Relaxed structures: Ba2C2I

In Ba2C2I, every I atom was replaced by Cl or Br. Each began in the structure of Ba2C2I, and the atoms and the lattice relaxed within its symmetry.

Ba2C2I (C2/c), relaxed in PBEsol (GPAW):
{"group": "C2/c", "cell": {"a": 16.415, "b": 4.658, "c": 7.789, "beta": 101.27}, "sites": [["Ba", "8f", 0.1492, 0.1893, 0.6438], ["C", "8f", 0.2303, 0.3539, 0.0277], ["I", "4e", 0, 0.3029, 0.25]]}

Ba2C2Cl (C2/c), relaxed in PBEsol (GPAW):
{"group": "C2/c", "cell": {"a": 15.247, "b": 4.521, "c": 7.57, "beta": 102.57}, "sites": [["Ba", "8f", 0.1366, 0.1927, 0.1402], ["C", "8f", 0.2255, 0.3509, 0.5242], ["Cl", "4e", 0, 0.2953, 0.75]]}

Ba2C2Br (C2/c), relaxed in PBEsol (GPAW):
{"group": "C2/c", "cell": {"a": 15.728, "b": 4.576, "c": 7.655, "beta": 102.01}, "sites": [["Ba", "8f", 0.1421, 0.1908, 0.6418], ["Br", "4e", 0, 0.2996, 0.25], ["C", "8f", 0.2276, 0.3524, 0.0256]]}

Ba2C2Br (C2/c), held on the lattice of Ba2C2I, relaxed in r2SCAN (VASP):
{"group": "C2/c", "cell": {"a": 16.682, "b": 4.72, "c": 7.904, "beta": 101.12}, "sites": [["Ba", "8f", 0.1468, 0.199, 0.1423], ["Br", "4e", 0, 0.2758, 0.75], ["C", "8f", 0.2299, 0.3503, 0.5272]]}

Ba2C2Br (C2/c), held on the lattice of Ba2C2I, relaxed in PBEsol (GPAW):
{"group": "C2/c", "cell": {"a": 16.415, "b": 4.658, "c": 7.789, "beta": 101.26}, "sites": [["Ba", "8f", 0.1459, 0.1951, 0.1426], ["Br", "4e", 0, 0.2824, 0.75], ["C", "8f", 0.2295, 0.3521, 0.5275]]}
